Computed properties of La2ScNbO7 (Ama2)

La2ScNbO7 was derived from La3NbO7 (Cmcm) by replacing 33.3% of the La by Y in an ordered pattern, then replacing Y by Sc.

VASP relaxed the cell in LDA, with PBE PAW potentials (O, Sc_sv, Nb_sv, La), a 520 eV cutoff, Gaussian smearing of 0.1 eV. A copy was also relaxed with the machine-learned potential MACE-MPA-0.

Computing times, on virtual CPUs of a shared server
Method | k-points | One run
LDA (VASP) | 5×5×4 | 4.5 min on 8 CPUs
MACE-MPA-0 | n/a | under 1 s on 1 CPU
One run is the wall time to compute the 22-atom cell from scratch, at fixed geometry with those k-points, plus any analysis of its bands, orbitals and charges, which differs between methods.

Property | Method and value
Band gap (eV) | LDA gives 3.31
Formation energy (eV/atom) | LDA gives −3.692, MACE-MPA-0 gives −3.414
Volume per atom (Å³) | LDA gives 13.12, MACE-MPA-0 gives 14.24
Bulk modulus (GPa) | MACE-MPA-0 gives 112

In LDA the gap is indirect; the valence edge is mainly O p; the conduction edge is mainly Nb d.

A sample of this composition has been made, with a cell that fits Fd-3m (McQueen et al., 2008).

At 0 K, MACE-MPA-0 finds no imaginary vibration at the zone centre.

The crystal is orthorhombic, Ama2 (No. 40), with a = 7.514 Å, b = 7.308 Å, c = 10.515 Å. Its sites are O 4b (1/4, 0.072, 0.4925), 4b (1/4, 0.496, 0.3448), 4b (3/4, 0.034, 0.1280), 8c (0.009, 0.303, 0.1334), 8c (0.554, 0.185, 0.3739); Nb 4a (0, 0, 0.5110); Sc 4b (1/4, 0.231, 0.7432); La 4b (1/4, 0.200, 0.2731), 4a (0, 0, 0.9929). Sc has 6 O at 2.03 to 2.28 Å; Nb has 6 O at 1.93 to 2.02 Å.